Relaxed structures: YRhBC

In YRhBC, one C atom in 8 was replaced by N, O or Si. All runs used one cell of 32 atoms, in which the atoms and the lattice relaxed.

YRhBC (P4/nmm), relaxed in PBEsol:
{"group": "P4/nmm", "origin": 2, "cell": {"a": 3.667, "c": 7.698}, "sites": [["B", "2c", 0.25, 0.25, 0.8413], ["C", "2c", 0.25, 0.25, 0.6466], ["Rh", "2a", 0.25, 0.75, 0], ["Y", "2c", 0.25, 0.25, 0.3372]]}

YRhBC (P4/nmm), relaxed in r2SCAN+D3(BJ)-ATM:
{"group": "P4/nmm", "origin": 2, "cell": {"a": 3.685, "c": 7.738}, "sites": [["B", "2c", 0.25, 0.25, 0.8405], ["C", "2c", 0.25, 0.25, 0.6479], ["Rh", "2a", 0.25, 0.75, 0], ["Y", "2c", 0.25, 0.25, 0.3379]]}

YRhBC (P4/nmm), relaxed in HSE06:
{"group": "P4/nmm", "origin": 2, "cell": {"a": 3.702, "c": 7.659}, "sites": [["B", "2c", 0.25, 0.25, 0.8442], ["C", "2c", 0.25, 0.25, 0.6501], ["Rh", "2a", 0.25, 0.75, 0], ["Y", "2c", 0.25, 0.25, 0.3371]]}

N substituting for C in YRhBC (P4/nmm), 1 in 8, relaxed in r2SCAN:
{"group": "I4mm", "cell": {"a": 7.39, "c": 15.42}, "sites": [["B", "2a", 0, 0, 0.3297], ["B", "2a", 0, 0, 0.8317], ["B", "4b", 0, 0.5, 0.3293], ["B", "8c", 0.2491, 0.2491, 0.1708], ["C", "2a", 0, 0, 0.4263], ["C", "4b", 0, 0.5, 0.4262], ["C", "8c", 0.249, 0.249, 0.0739], ["N", "2a", 0, 0, 0.9247], ["Rh", "8d", 0, 0.2494, 0.751], ["Rh", "8d", 0, 0.2501, 0.2497], ["Y", "2a", 0, 0, 0.078], ["Y", "2a", 0, 0, 0.5814], ["Y", "4b", 0, 0.5, 0.081], ["Y", "8c", 0.2485, 0.2485, 0.4184]]}

N substituting for C in YRhBC (P4/nmm), 1 in 8, relaxed in PBEsol:
{"group": "I4mm", "cell": {"a": 7.335, "c": 15.32}, "sites": [["B", "2a", 0, 0, 0.3296], ["B", "2a", 0, 0, 0.8316], ["B", "4b", 0, 0.5, 0.3291], ["B", "8c", 0.2494, 0.2494, 0.171], ["C", "2a", 0, 0, 0.4271], ["C", "4b", 0, 0.5, 0.427], ["C", "8c", 0.2491, 0.2491, 0.0731], ["N", "2a", 0, 0, 0.9255], ["Rh", "8d", 0, 0.2495, 0.7508], ["Rh", "8d", 0, 0.25, 0.2498], ["Y", "2a", 0, 0, 0.078], ["Y", "2a", 0, 0, 0.5818], ["Y", "4b", 0, 0.5, 0.0815], ["Y", "8c", 0.2487, 0.2487, 0.4181]]}

N substituting for C in YRhBC (P4/nmm), 1 in 8, relaxed in r2SCAN+D3(BJ)-ATM:
{"group": "I4mm", "cell": {"a": 7.371, "c": 15.389}, "sites": [["B", "2a", 0, 0, 0.3297], ["B", "2a", 0, 0, 0.8318], ["B", "4b", 0, 0.5, 0.3293], ["B", "8c", 0.2491, 0.2491, 0.1707], ["C", "2a", 0, 0, 0.4264], ["C", "4b", 0, 0.5, 0.4264], ["C", "8c", 0.2491, 0.2491, 0.0737], ["N", "2a", 0, 0, 0.9248], ["Rh", "8d", 0, 0.2494, 0.751], ["Rh", "8d", 0, 0.2501, 0.2497], ["Y", "2a", 0, 0, 0.0781], ["Y", "2a", 0, 0, 0.5814], ["Y", "4b", 0, 0.5, 0.0811], ["Y", "8c", 0.2485, 0.2485, 0.4184]]}

N substituting for C in YRhBC (P4/nmm), 1 in 8, relaxed in HSE06:
{"group": "I4mm", "cell": {"a": 7.402, "c": 15.249}, "sites": [["B", "2a", 0, 0, 0.3282], ["B", "2a", 0, 0, 0.8304], ["B", "4b", 0, 0.5, 0.3274], ["B", "8c", 0.2494, 0.2494, 0.1725], ["C", "2a", 0, 0, 0.4256], ["C", "4b", 0, 0.5, 0.4252], ["C", "8c", 0.2489, 0.2489, 0.0749], ["N", "2a", 0, 0, 0.9241], ["Rh", "8d", 0, 0.2493, 0.7509], ["Rh", "8d", 0, 0.2499, 0.2497], ["Y", "2a", 0, 0, 0.078], ["Y", "2a", 0, 0, 0.5819], ["Y", "4b", 0, 0.5, 0.0812], ["Y", "8c", 0.2485, 0.2485, 0.4179]]}

O substituting for C in YRhBC (P4/nmm), 1 in 8, relaxed in r2SCAN:
{"group": "I4mm", "cell": {"a": 7.414, "c": 15.329}, "sites": [["B", "2a", 0, 0, 0.3288], ["B", "2a", 0, 0, 0.8269], ["B", "4b", 0, 0.5, 0.3285], ["B", "8c", 0.2491, 0.2491, 0.1717], ["C", "2a", 0, 0, 0.4267], ["C", "4b", 0, 0.5, 0.4262], ["C", "8c", 0.2482, 0.2482, 0.0738], ["O", "2a", 0, 0, 0.9216], ["Rh", "8d", 0, 0.2499, 0.7521], ["Rh", "8d", 0, 0.2499, 0.2495], ["Y", "2a", 0, 0, 0.0818], ["Y", "2a", 0, 0, 0.5831], ["Y", "4b", 0, 0.5, 0.0807], ["Y", "8c", 0.2436, 0.2436, 0.418]]}

O substituting for C in YRhBC (P4/nmm), 1 in 8, relaxed in PBEsol:
{"group": "I4mm", "cell": {"a": 7.36, "c": 15.232}, "sites": [["B", "2a", 0, 0, 0.3286], ["B", "2a", 0, 0, 0.8273], ["B", "4b", 0, 0.5, 0.3282], ["B", "8c", 0.2496, 0.2496, 0.172], ["C", "2a", 0, 0, 0.4274], ["C", "4b", 0, 0.5, 0.427], ["C", "8c", 0.2483, 0.2483, 0.0732], ["O", "2a", 0, 0, 0.9227], ["Rh", "8d", 0, 0.2499, 0.2494], ["Rh", "8d", 0, 0.25, 0.752], ["Y", "2a", 0, 0, 0.0808], ["Y", "2a", 0, 0, 0.5833], ["Y", "4b", 0, 0.5, 0.0812], ["Y", "8c", 0.2437, 0.2437, 0.4177]]}

O substituting for C in YRhBC (P4/nmm), 1 in 8, relaxed in r2SCAN+D3(BJ)-ATM:
{"group": "I4mm", "cell": {"a": 7.395, "c": 15.298}, "sites": [["B", "2a", 0, 0, 0.3288], ["B", "2a", 0, 0, 0.827], ["B", "4b", 0, 0.5, 0.3286], ["B", "8c", 0.2491, 0.2491, 0.1716], ["C", "2a", 0, 0, 0.4268], ["C", "4b", 0, 0.5, 0.4264], ["C", "8c", 0.2482, 0.2482, 0.0737], ["O", "2a", 0, 0, 0.9219], ["Rh", "8d", 0, 0.2499, 0.2495], ["Rh", "8d", 0, 0.2499, 0.7521], ["Y", "2a", 0, 0, 0.0817], ["Y", "2a", 0, 0, 0.5831], ["Y", "4b", 0, 0.5, 0.0808], ["Y", "8c", 0.2437, 0.2437, 0.418]]}

O substituting for C in YRhBC (P4/nmm), 1 in 8, relaxed in HSE06:
{"group": "I4mm", "cell": {"a": 7.429, "c": 15.147}, "sites": [["B", "2a", 0, 0, 0.3274], ["B", "2a", 0, 0, 0.8259], ["B", "4b", 0, 0.5, 0.3265], ["B", "8c", 0.2494, 0.2494, 0.1736], ["C", "2a", 0, 0, 0.4261], ["C", "4b", 0, 0.5, 0.4252], ["C", "8c", 0.2478, 0.2478, 0.0748], ["O", "2a", 0, 0, 0.9211], ["Rh", "8d", 0, 0.2495, 0.752], ["Rh", "8d", 0, 0.2498, 0.2494], ["Y", "2a", 0, 0, 0.0814], ["Y", "2a", 0, 0, 0.5839], ["Y", "4b", 0, 0.5, 0.0809], ["Y", "8c", 0.243, 0.243, 0.4174]]}

Si substituting for C in YRhBC (P4/nmm), 1 in 8, relaxed in r2SCAN:
{"group": "I4mm", "cell": {"a": 7.519, "c": 15.566}, "sites": [["B", "2a", 0, 0, 0.327], ["B", "2a", 0, 0, 0.7327], ["B", "4b", 0, 0.5, 0.3387], ["B", "8c", 0.2418, 0.2418, 0.1758], ["C", "2a", 0, 0, 0.4267], ["C", "4b", 0, 0.5, 0.4337], ["C", "8c", 0.249, 0.249, 0.0791], ["Rh", "8d", 0, 0.2503, 0.2541], ["Rh", "8d", 0, 0.2585, 0.7576], ["Si", "2a", 0, 0, 0.8607], ["Y", "2a", 0, 0, 0.0945], ["Y", "2a", 0, 0, 0.5775], ["Y", "4b", 0, 0.5, 0.0853], ["Y", "8c", 0.2352, 0.2352, 0.4247]]}

Si substituting for C in YRhBC (P4/nmm), 1 in 8, relaxed in PBEsol:
{"group": "I4mm", "cell": {"a": 7.464, "c": 15.45}, "sites": [["B", "2a", 0, 0, 0.3271], ["B", "2a", 0, 0, 0.7323], ["B", "4b", 0, 0.5, 0.3382], ["B", "8c", 0.2431, 0.2431, 0.1763], ["C", "2a", 0, 0, 0.4275], ["C", "4b", 0, 0.5, 0.4344], ["C", "8c", 0.2491, 0.2491, 0.0785], ["Rh", "8d", 0, 0.2502, 0.2544], ["Rh", "8d", 0, 0.2589, 0.7572], ["Si", "2a", 0, 0, 0.8623], ["Y", "2a", 0, 0, 0.0937], ["Y", "2a", 0, 0, 0.5774], ["Y", "4b", 0, 0.5, 0.0858], ["Y", "8c", 0.2351, 0.2351, 0.4243]]}

Si substituting for C in YRhBC (P4/nmm), 1 in 8, relaxed in r2SCAN+D3(BJ)-ATM:
{"group": "I4mm", "cell": {"a": 7.5, "c": 15.53}, "sites": [["B", "2a", 0, 0, 0.3271], ["B", "2a", 0, 0, 0.7327], ["B", "4b", 0, 0.5, 0.3388], ["B", "8c", 0.242, 0.242, 0.1757], ["C", "2a", 0, 0, 0.4268], ["C", "4b", 0, 0.5, 0.4339], ["C", "8c", 0.2491, 0.2491, 0.079], ["Rh", "8d", 0, 0.2503, 0.2541], ["Rh", "8d", 0, 0.2586, 0.7577], ["Si", "2a", 0, 0, 0.861], ["Y", "2a", 0, 0, 0.094], ["Y", "2a", 0, 0, 0.5775], ["Y", "4b", 0, 0.5, 0.0854], ["Y", "8c", 0.2353, 0.2353, 0.4247]]}

Si substituting for C in YRhBC (P4/nmm), 1 in 8, relaxed in HSE06:
{"group": "I4mm", "cell": {"a": 7.513, "c": 15.445}, "sites": [["B", "2a", 0, 0, 0.3247], ["B", "2a", 0, 0, 0.7324], ["B", "4b", 0, 0.5, 0.3375], ["B", "8c", 0.2418, 0.2418, 0.1771], ["C", "2a", 0, 0, 0.4256], ["C", "4b", 0, 0.5, 0.4329], ["C", "8c", 0.2492, 0.2492, 0.08], ["Rh", "8d", 0, 0.2509, 0.2542], ["Rh", "8d", 0, 0.2569, 0.7576], ["Si", "2a", 0, 0, 0.8606], ["Y", "2a", 0, 0, 0.095], ["Y", "2a", 0, 0, 0.5764], ["Y", "4b", 0, 0.5, 0.0853], ["Y", "8c", 0.2346, 0.2346, 0.4245]]}
